Relaxed structures: Cu2GaAlTe4

In Cu2GaAlTe4, one Ga atom in 4 was replaced by Ge, In or Hg. All runs used one cell of 32 atoms, in which the atoms and the lattice relaxed.

Cu2GaAlTe4 (I-4), relaxed in r2SCAN+D3(BJ)-ATM:
{"group": "I-4", "cell": {"a": 6.014, "c": 11.943}, "sites": [["Al", "2c", 0, 0.5, 0.25], ["Cu", "2a", 0, 0, 0], ["Cu", "2d", 0, 0.5, 0.75], ["Ga", "2b", 0, 0, 0.5], ["Te", "8g", 0.2401, 0.7504, 0.8746]]}

Ge substituting for Ga in Cu2GaAlTe4 (I-4), 1 in 4, relaxed in r2SCAN:
{"group": "I-4", "cell": {"a": 8.565, "c": 24.081}, "sites": [["Al", "8g", 0.2461, 0.2492, 0.3744], ["Cu", "4e", 0, 0, 0.2479], ["Cu", "4f", 0, 0.5, 0.5013], ["Cu", "8g", 0.2485, 0.7508, 0.3744], ["Ga", "2b", 0, 0, 0.5], ["Ga", "2c", 0, 0.5, 0.25], ["Ga", "2d", 0, 0.5, 0.75], ["Ge", "2a", 0, 0, 0], ["Te", "8g", 0.0035, 0.7537, 0.8136], ["Te", "8g", 0.0044, 0.2538, 0.563], ["Te", "8g", 0.0047, 0.266, 0.0647], ["Te", "8g", 0.0056, 0.7576, 0.3111]]}

Ge substituting for Ga in Cu2GaAlTe4 (I-4), 1 in 4, relaxed in PBEsol:
{"group": "I-4", "cell": {"a": 8.5, "c": 23.931}, "sites": [["Al", "8g", 0.2463, 0.2495, 0.3744], ["Cu", "4e", 0, 0, 0.248], ["Cu", "4f", 0, 0.5, 0.5017], ["Cu", "8g", 0.2485, 0.7507, 0.3744], ["Ga", "2b", 0, 0, 0.5], ["Ga", "2c", 0, 0.5, 0.25], ["Ga", "2d", 0, 0.5, 0.75], ["Ge", "2a", 0, 0, 0], ["Te", "8g", 0.0056, 0.7557, 0.8135], ["Te", "8g", 0.0064, 0.2554, 0.5631], ["Te", "8g", 0.0067, 0.2674, 0.0644], ["Te", "8g", 0.0075, 0.7592, 0.3111]]}

In substituting for Ga in Cu2GaAlTe4 (I-4), 1 in 4, relaxed in r2SCAN:
{"group": "I-4", "cell": {"a": 8.578, "c": 24.127}, "sites": [["Al", "8g", 0.2474, 0.2475, 0.3739], ["Cu", "4e", 0, 0, 0.2474], ["Cu", "4f", 0, 0.5, 0.5005], ["Cu", "8g", 0.2459, 0.247, 0.6263], ["Ga", "2b", 0, 0, 0.5], ["Ga", "2c", 0, 0.5, 0.25], ["Ga", "2d", 0, 0.5, 0.75], ["In", "2a", 0, 0, 0], ["Te", "8g", 0.0042, 0.7582, 0.3108], ["Te", "8g", 0.0043, 0.2547, 0.5626], ["Te", "8g", 0.0045, 0.753, 0.8134], ["Te", "8g", 0.0046, 0.2662, 0.0666]]}

In substituting for Ga in Cu2GaAlTe4 (I-4), 1 in 4, relaxed in PBEsol:
{"group": "I-4", "cell": {"a": 8.513, "c": 23.971}, "sites": [["Al", "8g", 0.2475, 0.7524, 0.626], ["Cu", "4e", 0, 0, 0.2473], ["Cu", "4f", 0, 0.5, 0.5005], ["Cu", "8g", 0.2457, 0.2467, 0.6263], ["Ga", "2b", 0, 0, 0.5], ["Ga", "2c", 0, 0.5, 0.25], ["Ga", "2d", 0, 0.5, 0.75], ["In", "2a", 0, 0, 0], ["Te", "8g", 0.0059, 0.76, 0.3107], ["Te", "8g", 0.0062, 0.2564, 0.5625], ["Te", "8g", 0.0067, 0.7546, 0.8134], ["Te", "8g", 0.0069, 0.2679, 0.0665]]}

Hg substituting for Ga in Cu2GaAlTe4 (I-4), 1 in 4, relaxed in r2SCAN:
{"group": "I-4", "cell": {"a": 8.535, "c": 24.283}, "sites": [["Al", "8g", 0.2452, 0.2501, 0.3747], ["Cu", "4e", 0, 0, 0.246], ["Cu", "4f", 0, 0.5, 0.0007], ["Cu", "8g", 0.245, 0.7535, 0.3734], ["Ga", "2b", 0, 0, 0.5], ["Ga", "2c", 0, 0.5, 0.25], ["Ga", "2d", 0, 0.5, 0.75], ["Hg", "2a", 0, 0, 0], ["Te", "8g", 0.0043, 0.7605, 0.3098], ["Te", "8g", 0.0045, 0.7525, 0.8142], ["Te", "8g", 0.0046, 0.2553, 0.5624], ["Te", "8g", 0.0068, 0.2667, 0.067]]}

Hg substituting for Ga in Cu2GaAlTe4 (I-4), 1 in 4, relaxed in PBEsol:
{"group": "I-4", "cell": {"a": 8.467, "c": 24.132}, "sites": [["Al", "8g", 0.2455, 0.2504, 0.3749], ["Cu", "4e", 0, 0, 0.2458], ["Cu", "4f", 0, 0.5, 0.0004], ["Cu", "8g", 0.2444, 0.7541, 0.3734], ["Ga", "2b", 0, 0, 0.5], ["Ga", "2c", 0, 0.5, 0.25], ["Ga", "2d", 0, 0.5, 0.75], ["Hg", "2a", 0, 0, 0], ["Te", "8g", 0.0058, 0.7623, 0.3098], ["Te", "8g", 0.0065, 0.2571, 0.5623], ["Te", "8g", 0.0067, 0.7541, 0.8143], ["Te", "8g", 0.0092, 0.2676, 0.0665]]}

Hg substituting for Ga in Cu2GaAlTe4 (I-4), 1 in 4, relaxed in r2SCAN+D3(BJ)-ATM:
{"group": "I-4", "cell": {"a": 8.495, "c": 24.173}, "sites": [["Al", "8g", 0.2452, 0.25, 0.3747], ["Cu", "4e", 0, 0, 0.2458], ["Cu", "4f", 0, 0.5, 0.0006], ["Cu", "8g", 0.2448, 0.7538, 0.3734], ["Ga", "2b", 0, 0, 0.5], ["Ga", "2c", 0, 0.5, 0.25], ["Ga", "2d", 0, 0.5, 0.75], ["Hg", "2a", 0, 0, 0], ["Te", "8g", 0.0043, 0.7607, 0.3098], ["Te", "8g", 0.0047, 0.7524, 0.8142], ["Te", "8g", 0.0047, 0.2554, 0.5624], ["Te", "8g", 0.0071, 0.2669, 0.067]]}
